C2H8ClNOPb (P-1)

This crystal was built from C2H8ClNOSi (P-1) by replacing Si by Pb.

Our DFT code relaxed the cell in r2SCAN+D3(BJ), with our DFT code's soft PAW datasets, plane waves to 500 eV, Gaussian smearing of 0.02 eV. That geometry also served for G0W0@PBEsol (VASP).

Computing times, on virtual CPUs of a shared AMD EPYC server
Method | k-points | One run
r2SCAN+D3(BJ) (our DFT code) | 4×4×3 | 72 s on 1 CPU
r2SCAN+D3(BJ) (VASP) | 4×4×3 | not given
r2SCAN+rVV10 (our DFT code) | 4×4×3 | 39 s on 1 CPU
B3PW91 (VASP) | 2×2×2 | not given
HSE06+D3(BJ) (our DFT code) | 3×3×2 | 1.7 min on 1 CPU
G0W0@PBEsol (VASP) | 3×2×2 | not given
evGW0@PBEsol (VASP) | 2×2×1 | not given
G0W0+BSE (VASP) | 5×4×3 | not given
One run is the wall time to compute the 28-atom cell from scratch, at fixed geometry with those k-points, plus any analysis of its bands, orbitals and charges, which differs between methods. Semilocal runs correct the energies, forces and stresses of HSE06+D3(BJ) (our DFT code) for a coarse k-mesh, and a single run's time leaves them out. The time of a method with +BSE in its name includes its semilocal bands and screening, but not the run whose gap it borrows.

An atom moved by 2.3 Å as the cell relaxed, so its bonds may not be those that it was built with. The cell's proportions changed by 71% as it relaxed. The G0W0@PBEsol k-mesh misses a band edge, which was reached by a step of 0.11 eV along the r2SCAN+D3(BJ) bands. Spin-orbit coupling is left out of the properties listed below, though the crystal holds Pb. The formation energy's elemental references include diamond-cubic C.

The crystal is triclinic, P-1 (No. 2), with a = 5.107 Å, b = 5.833 Å, c = 12.165 Å, α = 100.5°, β = 94.6°, γ = 93.9°. Its sites are H 2i (0.540, 0.034, 0.1663), 2i (0.185, 0.703, 0.2407), 2i (0.254, 0.091, 0.9370), 2i (0.238, 0.235, 0.4782), 2i (0.548, 0.383, 0.0838), 2i (0.242, 0.740, 0.0175), 2i (0.857, 0.535, 0.0718), 2i (0.152, 0.070, 0.7922); C 2i (0.743, 0.014, 0.1470), 2i (0.752, 0.364, 0.0666); N 2i (0.878, 0.245, 0.1496); O 2i (0.146, 0.217, 0.1287); Pb 2i (0.174, 0.436, 0.3011); Cl 2i (0.279, 0.188, 0.5791).

Property | r2SCAN+D3(BJ) | G0W0@PBEsol
Band gap (eV) | 2.71 | 4.10
Formation energy (eV/atom) | −0.149 | n/a
Volume per atom (Å³) | 12.64 | n/a

In r2SCAN+D3(BJ) the gap is indirect; the valence edge is mainly O p and N p. The self-consistent evGW0@PBEsol in the program VASP gives a band gap of 4.52 eV. The machine-learned potential SevenNet-0+D3(BJ) has no result, as it relaxes the parent to another structure. Excitons were added by the Bethe-Salpeter equation (G0W0+BSE, in VASP), on r2SCAN bands moved rigidly to the gap of G0W0@PBEsol. In tests, such excitons' binding energies lay 10 to 90% above those of published calculations. The ions are held still. In a polar crystal their screening weakens the real binding, at times severalfold if it is well under 1 eV. Too narrow a borrowed gap puts the excitons too low by as much, and an index too high. In G0W0+BSE, the lowest direct exciton's binding energy is 1.81 eV and the lowest bright exciton's energy is 3.36 eV. The binding energy counts from the smallest direct gap, and that exciton is dark or weak.

At 0 K, rVV10 in our DFT code finds no imaginary vibration at the zone centre.